Relaxed structures: WSTe

Superlattices of WSTe and MoSTe were built with (0001) interfaces. Each has n planes of W and then n of Mo, and n was varied. Each stands free: its atoms and lattice relaxed, so the two kinds of layer share one in-plane lattice. The two pure crystals are given unstrained, in the same structure.

WSTe (P63mc), relaxed in rev-vdW-DF2 (CP2K):
{"group": "P6_3mc", "cell": {"a": 3.371, "c": 13.203}, "sites": [["S", "2b", "1/3", "2/3", 0.8733], ["Te", "2b", "1/3", "2/3", 0.6149], ["W", "2b", "1/3", "2/3", 0.2617]]}

MoWS2Te2 (P3m1), 1 + 1 superlattice, relaxed in PBE+D3(BJ) (VASP):
{"group": "P3m1", "cell": {"a": 3.318, "c": 12.798}, "sites": [["Mo", "1a", 0, 0, 0.2623], ["S", "1a", 0, 0, 0.877], ["S", "1c", "2/3", "1/3", 0.3774], ["Te", "1a", 0, 0, 0.6101], ["Te", "1c", "2/3", "1/3", 0.1122], ["W", "1c", "2/3", "1/3", 0.761]]}

MoWS2Te2 (P3m1), 1 + 1 superlattice, relaxed in rev-vdW-DF2 (CP2K):
{"group": "P3m1", "cell": {"a": 3.373, "c": 13.165}, "sites": [["Mo", "1a", 0, 0, 0.2624], ["S", "1a", 0, 0, 0.873], ["S", "1c", "2/3", "1/3", 0.3739], ["Te", "1a", 0, 0, 0.614], ["Te", "1c", "2/3", "1/3", 0.1155], ["W", "1c", "2/3", "1/3", 0.7612]]}

MoWS2Te2 (P3m1), 2 + 2 superlattice, relaxed in PBE+D3(BJ) (VASP):
{"group": "P3m1", "cell": {"a": 3.318, "c": 25.597}, "sites": [["Mo", "1a", 0, 0, 0.1314], ["Mo", "1c", "2/3", "1/3", 0.3808], ["S", "1a", 0, 0, 0.4384], ["S", "1a", 0, 0, 0.9388], ["S", "1c", "2/3", "1/3", 0.189], ["S", "1c", "2/3", "1/3", 0.6882], ["Te", "1a", 0, 0, 0.3058], ["Te", "1a", 0, 0, 0.8054], ["Te", "1c", "2/3", "1/3", 0.0564], ["Te", "1c", "2/3", "1/3", 0.5548], ["W", "1a", 0, 0, 0.6302], ["W", "1c", "2/3", "1/3", 0.8808]]}

MoSTe (P63mc), relaxed in rev-vdW-DF2 (CP2K):
{"group": "P6_3mc", "cell": {"a": 3.375, "c": 13.124}, "sites": [["Mo", "2b", "1/3", "2/3", 0.2619], ["S", "2b", "1/3", "2/3", 0.8736], ["Te", "2b", "1/3", "2/3", 0.6145]]}
